CuFeNbO4 (P4322)

The starting structure is that of LiCoNbO4 (P4322), with Co replaced by Fe, and Li replaced by Cu.

VASP relaxed the atoms and the lattice in PBE+U, with PBE PAW potentials (O, Fe_pv, Cu, Nb_pv), a 520 eV cutoff, Gaussian smearing of 0.05 eV, U = 5.3 eV on Fe d and 4×4×3 k-points along the computed cell's own vectors. r2SCAN was run once at that geometry, with no U, from the same starting spins. The spins are collinear and spin–orbit coupling is left out, so no moment has an orbital part. An atom's moment is the part within a sphere round it, so the atoms' moments needn't add up to the cell's. In a test, such moments on V to Ni lay typically 0.2 to 0.4 μB from measured ordered moments. In a test, a search of spin orders like the one below ended with antiparallel spins for three in four known antiferromagnets, and with parallel ones for seven in eight ferromagnets.

Computing times, on virtual CPUs of a shared Intel Xeon server
Method | k-points | Work | Runs | Total CPU time
PBE+U (VASP) | 4×4×3 | 1 cell of 28 atoms, relaxed | 6 | 19 h
r2SCAN (VASP) | 4×4×3 | 1 cell of 28 atoms, fixed geometry | 1 | 2.8 h
A total includes any relaxation, mostly from another method's geometry, and further runs for band edges, spin states, other properties or references, whose cells and meshes can differ.

The atoms moved far, or the cell changed much in shape, as it relaxed. So its bonds may not be those of the starting structure. The PBE+U formation energy is against the pure elements, each relaxed by the same method but with no U on Fe. It includes the fitted corrections of Wang et al. (2021) that the Materials Project uses: −0.687 eV for each O and −2.256 eV for each Fe. In a test on known compounds, such values lay typically 0.05 eV per atom from measured enthalpies, and over 0.18 in one case of ten. It doesn't show whether the crystal is stable against other compounds.

The crystal is tetragonal (P4322). Its 28-atom cell in fractional coordinates:
a, b, c = 6.332, 6.332, 9.213 Å; α, β, γ = 90°, 90°, 90°
O 0.2866 0.9796 0.0313
O 0.7134 0.9796 0.9687
O 0.0204 0.7134 0.7187
O 0.9796 0.7134 0.2813
O 0.0204 0.2866 0.7813
O 0.9796 0.2866 0.2187
O 0.2866 0.0204 0.4687
O 0.7134 0.0204 0.5313
O 0.4888 0.7171 0.78
O 0.5112 0.7171 0.22
O 0.2829 0.5112 0.97
O 0.7171 0.5112 0.03
O 0.2829 0.4888 0.53
O 0.7171 0.4888 0.47
O 0.5112 0.2829 0.28
O 0.4888 0.2829 0.72
Fe 0.2859 0.2859 0.125
Fe 0.7141 0.2859 0.875
Fe 0.2859 0.7141 0.375
Fe 0.7141 0.7141 0.625
Cu 0.0622 0 0.75
Cu 0.9378 0 0.25
Cu 0 0.9378 0
Cu 0 0.0622 0.5
Nb 0.5 0.7672 0
Nb 0.2328 0.5 0.75
Nb 0.7672 0.5 0.25
Nb 0.5 0.2328 0.5

Spin moments in μB, in the same order of atoms:
PBE+U: 0.02 0.01 −0.01 0.01 0.01 0.02 0.01 −0.01 −0.01 0.02 0.02 0.02 0.01 −0.01 0.02 0.01 3.72 3.72 3.72 −3.72 0.00 0.01 0.01 0.00 0.03 0.02 0.03 0.02
r2SCAN: 0.04 0.04 −0.03 0.04 0.03 0.04 0.03 −0.03 −0.03 0.06 0.05 0.06 0.04 −0.03 0.05 0.04 3.60 3.60 3.60 −3.59 0.00 0.02 0.02 0.00 0.01 0.02 0.01 0.02

Property | Method and value
Net spin moment of the 28-atom cell | PBE+U gives 8.00 μB, r2SCAN gives 7.99 μB
Formation energy | PBE+U gives −2.038 eV/atom
Volume | PBE+U gives 13.19 Å³ per atom

In PBE+U the state given has antiparallel spins that don't cancel, and a gap at the computed k-points. Its spins started with sizes of 5 μB on Fe. The crystal was first relaxed from a start with parallel spins, and two other patterns of signs were then tried at that geometry. The lower lay 2 meV per atom of Fe below the first state, so it was relaxed in its turn and is the one given. The first had parallel spins, with a net moment of 16.00 μB for this cell. So small a difference leaves the true order open. The relaxation kept the symmetry of the atoms and their starting spins. Any distortions of under 0.02 Å were then averaged out.